Trigonal PtNi3Cu3Al from first principles

The starting structure is that of Cu3Al (Fm-3m), with half of the Cu replaced by Ni and half of the Al replaced by Pt in one ordered arrangement.

Method
r2SCAN: meta-GGA DFT (our DFT code), gave the structure
HSE06: hybrid DFT (our DFT code), relaxed for itself
MACE-MPA-0: machine-learned potential, relaxed for itself

Computing times, on virtual CPUs of a shared AMD EPYC server
Method | k-points | One run
r2SCAN (our DFT code) | 10×10×10 | 2.6 min on 1 CPU
r2SCAN (VASP) | 10×10×10 | not given
mBEEF (VASP) | 10×10×10 | not given
r2SCAN (our DFT code, second run) | 10×10×10 | 88 s on 1 CPU
HSE06 (our DFT code) | 8×8×8 | 1.9 min on 8 CPUs
MACE-MPA-0 | n/a | under 1 s on 1 CPU
One run is the wall time to compute the 8-atom cell from scratch, at fixed geometry with those k-points, plus any analysis of its bands, orbitals and charges, which differs between methods.

A machine-learned potential finds that this structure, once disturbed, distorts and gains at least 55 meV per atom. The properties listed below are for a state with no moment on Ni. HSE06 tends to make a metal's bands too wide and its moments too large, so a GGA is often nearer to measurement. The density of states is a broadened average over interpolated bands, and can be 20% or more from the value at the Fermi level itself.

Structure
{"space_group": "R3m (No. 160, hexagonal axes)", "abc_angstrom": [4.053, 4.053, 19.944], "angles": [90, 90, 120], "sites": [["Al", "3a", 0, 0, 0.0046], ["Ni", "3a", 0, 0, 0.7511], ["Ni", "3a", 0, 0, 0.3716], ["Ni", "3a", 0, 0, 0.121], ["Cu", "3a", 0, 0, 0.2481], ["Cu", "3a", 0, 0, 0.879], ["Cu", "3a", 0, 0, 0.6276], ["Pt", "3a", 0, 0, 0.4971]]}

Properties
Formation energy (eV/atom): r2SCAN gives −0.150, HSE06 gives −0.129, MACE-MPA-0 gives −0.157
Volume per atom (Å³): r2SCAN gives 11.82, HSE06 gives 11.98, MACE-MPA-0 gives 12.25
Density of states at E_F (states/eV per atom): r2SCAN gives 0.55, HSE06 gives 0.34

It has no band gap in r2SCAN. It has none in HSE06 either. RPA@r2SCAN in the program VASP has no result, as it didn't converge within the allowed steps.

Stability
At 0 K, MACE-MPA-0 finds almost no stiffness against one strain.